Relaxed structures: ScGeBi3Te7

One point defect at a time was put into ScGeBi3Te7: Te vacancy (site 4 of 7); Te vacancy (site 7 of 7); Bi vacancy (site 2 of 3). The perfect cell has 36 atoms. Its lattice was held, and the atoms relaxed.

ScGeBi3Te7 (P3m1), relaxed in rev-vdW-DF2 (VASP):
{"group": "P3m1", "cell": {"a": 4.316, "c": 24.115}, "sites": [["Bi", "1b", "1/3", "2/3", 0.5811], ["Bi", "1b", "1/3", "2/3", 0.8442], ["Bi", "1c", "2/3", "1/3", 0.1585], ["Ge", "1a", 0, 0, 0.0013], ["Sc", "1c", "2/3", "1/3", 0.4165], ["Te", "1a", 0, 0, 0.2314], ["Te", "1a", 0, 0, 0.4897], ["Te", "1a", 0, 0, 0.7695], ["Te", "1b", "1/3", "2/3", 0.0686], ["Te", "1b", "1/3", "2/3", 0.356], ["Te", "1c", "2/3", "1/3", 0.6535], ["Te", "1c", "2/3", "1/3", 0.9298]]}

A neutral Te vacancy (site 4 of 7) in ScGeBi3Te7 (P3m1), 36-atom cell, relaxed in r2SCAN+rVV10 (VASP):
{"group": "P31m", "cell": {"a": 7.455, "c": 24.395}, "sites": [["Bi", "3c", 0, 0.3349, 0.8452], ["Bi", "3c", 0, 0.6673, 0.4173], ["Bi", "3c", 0, 0.6982, 0.1564], ["Ge", "1a", 0, 0, 0.0061], ["Ge", "2b", "1/3", "2/3", 0.9987], ["Sc", "3c", 0, 0.3345, 0.5811], ["Te", "1a", 0, 0, 0.5067], ["Te", "1a", 0, 0, 0.7743], ["Te", "2b", "1/3", "2/3", 0.2231], ["Te", "2b", "1/3", "2/3", 0.5077], ["Te", "2b", "1/3", "2/3", 0.7734], ["Te", "3c", 0, 0.3306, 0.3463], ["Te", "3c", 0, 0.3361, 0.0706], ["Te", "3c", 0, 0.6643, 0.9343], ["Te", "3c", 0, 0.6674, 0.641]]}

A neutral Te vacancy (site 4 of 7) in ScGeBi3Te7 (P3m1), 36-atom cell, relaxed in rev-vdW-DF2 (VASP):
{"group": "P31m", "cell": {"a": 7.475, "c": 24.115}, "sites": [["Bi", "3c", 0, 0.3352, 0.8429], ["Bi", "3c", 0, 0.6671, 0.4159], ["Bi", "3c", 0, 0.6998, 0.1596], ["Ge", "1a", 0, 0, 0.0063], ["Ge", "2b", "1/3", "2/3", 0.9992], ["Sc", "3c", 0, 0.3345, 0.5815], ["Te", "1a", 0, 0, 0.5073], ["Te", "1a", 0, 0, 0.7705], ["Te", "2b", "1/3", "2/3", 0.228], ["Te", "2b", "1/3", "2/3", 0.5083], ["Te", "2b", "1/3", "2/3", 0.7694], ["Te", "3c", 0, 0.3298, 0.3432], ["Te", "3c", 0, 0.3385, 0.073], ["Te", "3c", 0, 0.6659, 0.9336], ["Te", "3c", 0, 0.6674, 0.6423]]}

A neutral Te vacancy (site 7 of 7) in ScGeBi3Te7 (P3m1), 36-atom cell, spin-polarized, relaxed in r2SCAN+rVV10 (VASP):
{"group": "P31m", "cell": {"a": 7.455, "c": 24.395}, "sites": [["Bi", "1a", 0, 0, 0.1527], ["Bi", "1a", 0, 0, 0.4133], ["Bi", "2b", "1/3", "2/3", 0.1532], ["Bi", "2b", "1/3", "2/3", 0.4187], ["Bi", "3c", 0, 0.6675, 0.8444], ["Ge", "3c", 0, 0.3355, 0.9989], ["Sc", "3c", 0, 0.6303, 0.5796], ["Te", "1a", 0, 0, 0.9314], ["Te", "2b", "1/3", "2/3", 0.6468], ["Te", "2b", "1/3", "2/3", 0.9326], ["Te", "3c", 0, 0.3108, 0.5145], ["Te", "3c", 0, 0.3299, 0.7729], ["Te", "3c", 0, 0.3318, 0.2259], ["Te", "3c", 0, 0.6583, 0.3476], ["Te", "3c", 0, 0.666, 0.0681]]}

A neutral Te vacancy (site 7 of 7) in ScGeBi3Te7 (P3m1), 36-atom cell, spin-polarized, relaxed in rev-vdW-DF2 (VASP) (doubtful):
{"group": "P31m", "cell": {"a": 7.475, "c": 24.115}, "sites": [["Bi", "1a", 0, 0, 0.1556], ["Bi", "1a", 0, 0, 0.4108], ["Bi", "2b", "1/3", "2/3", 0.1563], ["Bi", "2b", "1/3", "2/3", 0.4145], ["Bi", "3c", 0, 0.6668, 0.8429], ["Ge", "3c", 0, 0.3346, 0.9995], ["Sc", "3c", 0, 0.6196, 0.5793], ["Te", "1a", 0, 0, 0.9311], ["Te", "2b", "1/3", "2/3", 0.6484], ["Te", "2b", "1/3", "2/3", 0.9326], ["Te", "3c", 0, 0.303, 0.5159], ["Te", "3c", 0, 0.3289, 0.7698], ["Te", "3c", 0, 0.3317, 0.2313], ["Te", "3c", 0, 0.6606, 0.3421], ["Te", "3c", 0, 0.6659, 0.0708]]}

A neutral Bi vacancy (site 2 of 3) in ScGeBi3Te7 (P3m1), 36-atom cell, spin-polarized, relaxed in r2SCAN+rVV10 (VASP):
{"group": "P31m", "cell": {"a": 7.455, "c": 24.395}, "sites": [["Bi", "1a", 0, 0, 0.1563], ["Bi", "2b", "1/3", "2/3", 0.1565], ["Bi", "2b", "1/3", "2/3", 0.4126], ["Bi", "3c", 0, 0.6664, 0.8424], ["Ge", "3c", 0, 0.3321, 0.9996], ["Sc", "3c", 0, 0.665, 0.5803], ["Te", "1a", 0, 0, 0.6429], ["Te", "1a", 0, 0, 0.9315], ["Te", "2b", "1/3", "2/3", 0.6442], ["Te", "2b", "1/3", "2/3", 0.9315], ["Te", "3c", 0, 0.3332, 0.7702], ["Te", "3c", 0, 0.3348, 0.229], ["Te", "3c", 0, 0.3351, 0.514], ["Te", "3c", 0, 0.6675, 0.0685], ["Te", "3c", 0, 0.6794, 0.3496]]}

A neutral Bi vacancy (site 2 of 3) in ScGeBi3Te7 (P3m1), 36-atom cell, spin-polarized, relaxed in rev-vdW-DF2 (VASP):
{"group": "P31m", "cell": {"a": 7.475, "c": 24.115}, "sites": [["Bi", "1a", 0, 0, 0.1617], ["Bi", "2b", "1/3", "2/3", 0.1597], ["Bi", "2b", "1/3", "2/3", 0.4108], ["Bi", "3c", 0, 0.6665, 0.8402], ["Ge", "3c", 0, 0.3327, 0.0002], ["Sc", "3c", 0, 0.6646, 0.5796], ["Te", "1a", 0, 0, 0.643], ["Te", "1a", 0, 0, 0.9305], ["Te", "2b", "1/3", "2/3", 0.6442], ["Te", "2b", "1/3", "2/3", 0.9306], ["Te", "3c", 0, 0.3328, 0.7662], ["Te", "3c", 0, 0.3343, 0.5127], ["Te", "3c", 0, 0.3381, 0.235], ["Te", "3c", 0, 0.6684, 0.0712], ["Te", "3c", 0, 0.6834, 0.3466]]}
